Mo4Ge3Si5 (Cm)

This crystal was built from W4Ge3Si5 (Cm; itself made from WSi2 by substitution) by replacing W by Mo.

Method
We optimised the atoms and lattice with plane-wave PBEsol, keeping the symmetry. We then ran r2SCAN on the result. For comparison we relaxed it with the machine-learned potential MACE-MPA-0.

Computing times, on virtual CPUs of a shared Intel Xeon (Granite Rapids) server
Method | k-points | One run
PBEsol | 11×11×3 | 5.6 min on 1 CPU
r2SCAN | 11×11×3 | 4.8 min on 1 CPU
MACE-MPA-0 | n/a | under 1 s on 1 CPU
One run is the wall time to compute the 12-atom cell from scratch, at fixed geometry with those k-points, plus any analysis of its bands, orbitals and charges, which differs between methods.

The density of states is a broadened average over interpolated bands, and can be 20% or more from the value at the Fermi level itself.

Properties
Property | Method and value
Formation energy (eV/atom) | PBEsol gives −0.449, MACE-MPA-0 gives −0.352
Volume per atom (Å³) | PBEsol gives 13.84, MACE-MPA-0 gives 14.24
Bulk modulus (GPa) | MACE-MPA-0 gives 204
Density of states within 0.4 eV of E_F (states/eV per atom) | PBEsol gives 0.16, r2SCAN gives 0.12

It has no band gap in PBEsol, and the states at the Fermi level are mainly Mo d.

Stability
At 0 K, MACE-MPA-0 finds no imaginary vibration in a supercell of 48 atoms.

Structure
Monoclinic, Cm (No. 8), with a = 8.582 Å, b = 3.231 Å, c = 12.545 Å, β = 107.2°
Si 2a (0.255, 0, 0.9158), 2a (0.244, 0, 0.5798), 2a (0.751, 0, 0.4148), 2a (0.998, 0, 0.3345), 2a (0.505, 0, 0.1702)
Ge 2a (0.500, 0, 0.8361), 2a (0.999, 0, 0.6628), 2a (0.750, 0, 0.0852)
Mo 2a (0.999, 0, 0.0024), 2a (0.749, 0, 0.7489), 2a (0.499, 0, 0.4965), 2a (0.250, 0, 0.2531)